Relaxed structures: Zr2NbN3

In Zr2NbN3, every Nb atom was replaced by Ru or W. Each began in the structure of Zr2NbN3, and the atoms and the lattice relaxed within its symmetry.

Zr2NbN3 (P-3m1), relaxed in r2SCAN (our DFT code):
{"group": "P-3m1", "cell": {"a": 3.208, "c": 7.801}, "sites": [["N", "1a", 0, 0, 0], ["N", "2d", "1/3", "2/3", 0.6618], ["Nb", "1b", 0, 0, 0.5], ["Zr", "2d", "1/3", "2/3", 0.1734]]}

Zr2NbN3 (P-3m1), relaxed in LDA (VASP):
{"group": "P-3m1", "cell": {"a": 3.174, "c": 7.73}, "sites": [["N", "1a", 0, 0, 0], ["N", "2d", "1/3", "2/3", 0.6628], ["Nb", "1b", 0, 0, 0.5], ["Zr", "2d", "1/3", "2/3", 0.1721]]}

Zr2RuN3 (P-3m1), relaxed in r2SCAN (our DFT code):
{"group": "P-3m1", "cell": {"a": 3.279, "c": 7.178}, "sites": [["N", "1a", 0, 0, 0], ["N", "2d", "1/3", "2/3", 0.6438], ["Ru", "1b", 0, 0, 0.5], ["Zr", "2d", "1/3", "2/3", 0.1865]]}

Zr2RuN3 (P-3m1), relaxed in PBEsol (our DFT code):
{"group": "P-3m1", "cell": {"a": 3.26, "c": 7.085}, "sites": [["N", "1a", 0, 0, 0], ["N", "2d", "1/3", "2/3", 0.6393], ["Ru", "1b", 0, 0, 0.5], ["Zr", "2d", "1/3", "2/3", 0.1867]]}

Zr2RuN3 (P-3m1), relaxed in LDA (VASP):
{"group": "P-3m1", "cell": {"a": 3.246, "c": 7.042}, "sites": [["N", "1a", 0, 0, 0], ["N", "2d", "1/3", "2/3", 0.6388], ["Ru", "1b", 0, 0, 0.5], ["Zr", "2d", "1/3", "2/3", 0.1867]]}

Zr2WN3 (P-3m1), unstable to distortion according to a learned potential, relaxed in PBEsol (our DFT code):
{"group": "P-3m1", "cell": {"a": 3.167, "c": 7.66}, "sites": [["N", "1a", 0, 0, 0], ["N", "2d", "1/3", "2/3", 0.6524], ["W", "1b", 0, 0, 0.5], ["Zr", "2d", "1/3", "2/3", 0.1729]]}

Zr2WN3 (P-3m1), unstable to distortion according to a learned potential, relaxed in LDA (VASP):
{"group": "P-3m1", "cell": {"a": 3.153, "c": 7.622}, "sites": [["N", "1a", 0, 0, 0], ["N", "2d", "1/3", "2/3", 0.653], ["W", "1b", 0, 0, 0.5], ["Zr", "2d", "1/3", "2/3", 0.173]]}

Zr2RuN3 (P-3m1), held on the lattice of Zr2NbN3, relaxed in r2SCAN (our DFT code):
{"group": "P-3m1", "cell": {"a": 3.208, "c": 7.8}, "sites": [["N", "1a", 0, 0, 0], ["N", "2d", "1/3", "2/3", 0.6486], ["Ru", "1b", 0, 0, 0.5], ["Zr", "2d", "1/3", "2/3", 0.184]]}

Zr2RuN3 (P-3m1), held on the lattice of Zr2NbN3, relaxed in PBEsol (our DFT code):
{"group": "P-3m1", "cell": {"a": 3.181, "c": 7.755}, "sites": [["N", "1a", 0, 0, 0], ["N", "2d", "1/3", "2/3", 0.6429], ["Ru", "1b", 0, 0, 0.5], ["Zr", "2d", "1/3", "2/3", 0.1846]]}

Zr2RuN3 (P-3m1), held on the lattice of Zr2NbN3, relaxed in LDA (VASP):
{"group": "P-3m1", "cell": {"a": 3.174, "c": 7.731}, "sites": [["N", "1a", 0, 0, 0], ["N", "2d", "1/3", "2/3", 0.6421], ["Ru", "1b", 0, 0, 0.5], ["Zr", "2d", "1/3", "2/3", 0.1849]]}
